Tetragonal CdCu8 from first principles

This crystal was built from AuCu8 (I4/mmm) by replacing Au by Cd.

How was it computed?
Structure relaxed by r2SCAN in our DFT code. Relaxed separately: the hybrid HSE06 (our DFT code), PBEsol (our DFT code) and the machine-learned potential SevenNet-l3i5.

Computing times, on virtual CPUs of a shared AMD EPYC server
Method | k-points | One run
r2SCAN (our DFT code) | 10×10×10 | 1.7 min on 1 CPU
PBEsol (our DFT code) | 10×10×10 | 62 s on 1 CPU
MS-B86bl (VASP) | 10×10×10 | not given
r2SCAN+SOC (our DFT code) | 10×10×10 | 71 s on 4 CPUs
HSE06 (our DFT code) | 10×10×10 | 50 s on 16 CPUs
SevenNet-l3i5 | n/a | under 1 s on 1 CPU
One run is the wall time to compute the 9-atom cell from scratch, at fixed geometry with those k-points, plus any analysis of its bands, orbitals and charges, which differs between methods.

HSE06 tends to make a metal's bands too wide and its moments too large, so a GGA is often nearer to measurement. The density of states is a broadened average over interpolated bands, and can be 20% or more from the value at the Fermi level itself. The k-mesh alone can make changes of about 3% in the density of states, so its trend here is hardly resolved.

Where are the atoms?
Tetragonal, I4/mmm (No. 139), with a = 7.793 Å, c = 3.667 Å
Cu 8h (0.325, 0.325, 0), 8i (0, 0.340, 0)
Cd 2a (0, 0, 0)

What does the calculation predict?
Formation energy (eV/atom): r2SCAN gives 0.040, HSE06 gives 0.016, PBEsol gives 0.036, SevenNet-l3i5 gives 0.045
Volume per atom (Å³): r2SCAN gives 12.37, HSE06 gives 12.92, PBEsol gives 12.20, SevenNet-l3i5 gives 12.87
Bulk modulus (GPa): r2SCAN gives 144, PBEsol gives 151, SevenNet-l3i5 gives 141
Density of states at E_F (states/eV per atom): r2SCAN gives 0.29, HSE06 gives 0.24, PBEsol gives 0.30
Shear modulus (GPa): r2SCAN gives 46, PBEsol gives 50, SevenNet-l3i5 gives 32
Debye temperature from elasticity (K): r2SCAN gives 324, PBEsol gives 335, SevenNet-l3i5 gives 271
Highest phonon at Γ (cm⁻¹): PBEsol gives 232, SevenNet-l3i5 gives 226

It has no band gap in r2SCAN. It has none in HSE06 either.

What is known of its stability?
At 0 K, PBEsol finds no imaginary vibration at the zone centre. In r2SCAN it is unstable against its elements.